Crystal record: Hf2PtS4Te2 (Cm)

Hf2PtS4Te2 was modelled from Hf2PtSe4Te2 (Cm; itself made from HfSe2 by substitution) by replacing Se by S.

How was it computed?
Structure relaxed by r2SCAN+D3(BJ) in our DFT code. Also run on that structure: the hybrid HSE06+D3(BJ) (our DFT code). Relaxed separately: rVV10 (our DFT code).

Computing times, on virtual CPUs of a shared Intel Xeon server
Method | k-points | One run
r2SCAN+D3(BJ) (our DFT code) | 8×5×8 | 4.9 min on 4 CPUs
r2SCAN+D3(BJ) (VASP) | 8×5×8 | not given
rVV10 (our DFT code) | 8×5×8 | 4 min on 2 CPUs
HSE06+D3(BJ) (our DFT code) | 4×3×4 | 4.4 min on 2 CPUs
One run is the wall time to compute the 9-atom cell from scratch, at fixed geometry with those k-points, plus any analysis of its bands, orbitals and charges, which differs between methods.

Spin-orbit coupling is left out of the properties listed below, though the crystal holds Pt and Te. The formation energy's elemental references include the S8 molecule. The density of states is a broadened average over interpolated bands, and can be 20% or more from the value at the Fermi level itself.

Where are the atoms?
The crystal is monoclinic (Cm). Its primitive cell in extended XYZ format, in Å:
9
Lattice="0 3.716 0 0.1131 0 6.2137 9.3094 -1.858 0.1754" pbc="T T T"
S 8.303 0 1.466
S 7.441 1.858 4.666
S 4.228 0 4.827
S 0.985 1.858 4.991
Te 5.292 1.858 1.793
Te 1.879 0 1.796
Hf 6.55 0 6.056
Hf 3.235 1.858 6.166
Pt 9.2 1.858 0.185

What does the calculation predict?
Method | Band gap (eV) | Formation energy (eV/atom) | Volume per atom (Å³) | Density of states within 0.4 eV of E_F (states/eV per atom)
r2SCAN+D3(BJ) | 0.03 | −1.115 | 23.88 | n/a
HSE06+D3(BJ) | 0.42 | n/a | n/a | n/a
rVV10 | 0.00 | −0.971 | 24.50 | 0.34